Relaxed structures: HfMoO5

In HfMoO5 at 2.5 GPa, every O atom was replaced by S or Se. Each began in the structure of HfMoO5, and the atoms and the lattice relaxed at 2.5 GPa within its symmetry.

HfMoO5 (Pm), at 2.5 GPa, relaxed in PBE:
{"group": "Pm", "cell": {"a": 6.476, "b": 3.75, "c": 7.621, "beta": 91.29}, "sites": [["Hf", "1a", 0.0198, 0, 0.282], ["Hf", "1a", 0.5439, 0, 0.038], ["Mo", "1a", 0.0175, 0, 0.7746], ["Mo", "1a", 0.4757, 0, 0.4725], ["O", "1a", 0.1527, 0, 0.528], ["O", "1a", 0.2619, 0, 0.8665], ["O", "1a", 0.318, 0, 0.2192], ["O", "1a", 0.6601, 0, 0.6439], ["O", "1a", 0.6785, 0, 0.3026], ["O", "1a", 0.876, 0, 0.9752], ["O", "1b", 0.4353, 0.5, 0.4792], ["O", "1b", 0.5495, 0.5, 0.959], ["O", "1b", 0.9616, 0.5, 0.2287], ["O", "1b", 0.9753, 0.5, 0.7306]]}

HfMoO5 (Pm), at 2.5 GPa, relaxed in r2SCAN:
{"group": "Pm", "cell": {"a": 6.424, "b": 3.731, "c": 7.463, "beta": 91.35}, "sites": [["Hf", "1a", 0.0199, 0, 0.2735], ["Hf", "1a", 0.5476, 0, 0.0335], ["Mo", "1a", 0.0177, 0, 0.7712], ["Mo", "1a", 0.4764, 0, 0.4758], ["O", "1a", 0.1499, 0, 0.526], ["O", "1a", 0.2632, 0, 0.8632], ["O", "1a", 0.3207, 0, 0.2175], ["O", "1a", 0.6604, 0, 0.6516], ["O", "1a", 0.6785, 0, 0.3059], ["O", "1a", 0.881, 0, 0.98], ["O", "1b", 0.4324, 0.5, 0.485], ["O", "1b", 0.5519, 0.5, 0.9544], ["O", "1b", 0.9532, 0.5, 0.2327], ["O", "1b", 0.9729, 0.5, 0.7298]]}

HfMoS5 (Pm), at 2.5 GPa, relaxed in PBE:
{"group": "Pm", "cell": {"a": 8.047, "b": 3.979, "c": 10.385, "beta": 97.48}, "sites": [["Hf", "1a", 0.0084, 0, 0.7703], ["Hf", "1a", 0.6036, 0, 0.9227], ["Mo", "1a", 0.0482, 0, 0.219], ["Mo", "1a", 0.4347, 0, 0.5313], ["S", "1a", 0.1731, 0, 0.4272], ["S", "1a", 0.2982, 0, 0.1629], ["S", "1a", 0.3001, 0, 0.8601], ["S", "1a", 0.5282, 0, 0.3457], ["S", "1a", 0.6929, 0, 0.7047], ["S", "1a", 0.9271, 0, 0.9897], ["S", "1b", 0.0245, 0.5, 0.6374], ["S", "1b", 0.3825, 0.5, 0.6283], ["S", "1b", 0.5955, 0.5, 0.055], ["S", "1b", 0.9089, 0.5, 0.2457]]}

HfMoS5 (Pm), at 2.5 GPa, relaxed in r2SCAN:
{"group": "Pm", "cell": {"a": 8.018, "b": 3.958, "c": 10.359, "beta": 97.2}, "sites": [["Hf", "1a", 0.0068, 0, 0.7692], ["Hf", "1a", 0.6006, 0, 0.9268], ["Mo", "1a", 0.0497, 0, 0.2179], ["Mo", "1a", 0.4371, 0, 0.5285], ["S", "1a", 0.1757, 0, 0.4266], ["S", "1a", 0.2965, 0, 0.1593], ["S", "1a", 0.2983, 0, 0.8586], ["S", "1a", 0.536, 0, 0.3462], ["S", "1a", 0.6903, 0, 0.7092], ["S", "1a", 0.925, 0, 0.9894], ["S", "1b", 0.0196, 0.5, 0.6357], ["S", "1b", 0.387, 0.5, 0.6261], ["S", "1b", 0.5922, 0.5, 0.0585], ["S", "1b", 0.9112, 0.5, 0.248]]}

HfMoSe5 (Pm), at 2.5 GPa, relaxed in PBE:
{"group": "Pm", "cell": {"a": 8.73, "b": 4.327, "c": 9.819, "beta": 97.89}, "sites": [["Hf", "1a", 0.0327, 0, 0.7341], ["Hf", "1a", 0.6128, 0, 0.8972], ["Mo", "1a", 0.0333, 0, 0.225], ["Mo", "1a", 0.4197, 0, 0.5695], ["Se", "1a", 0.1599, 0, 0.4642], ["Se", "1a", 0.2801, 0, 0.1642], ["Se", "1a", 0.3057, 0, 0.8628], ["Se", "1a", 0.5082, 0, 0.3542], ["Se", "1a", 0.716, 0, 0.667], ["Se", "1a", 0.9289, 0, 0.9724], ["Se", "1b", 0.4321, 0.5, 0.6817], ["Se", "1b", 0.6145, 0.5, 0.0458], ["Se", "1b", 0.9083, 0.5, 0.2616], ["Se", "1b", 0.9736, 0.5, 0.6003]]}
